Crystal record: Ag2LiGe (F-43m)

This crystal was modelled from Mg2CuGe (F-43m; itself made from Li2ZnGe by substitution) by replacing Cu by Li, then replacing Mg by Cd, then replacing Cd by Ag.

How was it computed?
We optimised the atoms and lattice with plane-wave r2SCAN in VASP, keeping the symmetry. For comparison we relaxed it with PBE (GPAW), the machine-learned potential PET-MAD-S 1.6 and SCAN (VASP).

Computing times, on virtual CPUs of a shared server
Method | k-points | One run
r2SCAN (VASP) | 10×10×10 | not given
r2SCAN (GPAW) | 10×10×10 | 74 s on 2 CPUs
PBE (GPAW) | 10×10×10 | 26 s on 2 CPUs
SCAN (VASP) | 10×10×10 | not given
PET-MAD-S 1.6 | n/a | under 1 s on 1 CPU
One run is the wall time to compute the 4-atom cell from scratch, at fixed geometry with those k-points, plus any analysis of its bands, orbitals and charges, which differs between methods.

A machine-learned potential finds that this structure, once disturbed, distorts and gains at least 36 meV per atom. The density of states is a broadened average over interpolated bands, and can be 20% or more from the value at the Fermi level itself. The Fermi velocity is from interpolated bands, which at times puts it 10 to 20% too low.

Where are the atoms?
The crystal is cubic (F-43m). Its primitive cell in extended XYZ format, in Å:
4
Lattice="0 3.202 3.202 3.202 0 3.202 3.202 3.202 0" pbc="T T T"
Ag 4.803 4.803 4.803
Ag 0 0 0
Li 1.601 1.601 1.601
Ge 3.202 3.202 3.202

What does the calculation predict?
Property | r2SCAN | PBE | PET-MAD-S 1.6 | SCAN
Formation energy (eV/atom) | −0.070 | −0.105 | −0.071 | −0.114
Volume per atom (Å³) | 16.42 | 16.97 | 16.51 | 16.14
Density of states at E_F (states/eV per atom) | 0.26 | 0.28 | n/a | 0.25
Mean Fermi velocity (10⁵ m/s) | 10.3 | 9.9 | n/a | 10.5

It has no band gap in r2SCAN, and the states at the Fermi level are mainly Ge p and Ag d.

What is known of its stability?
At 0 K, PET-MAD-S 1.6 finds almost no stiffness against one strain.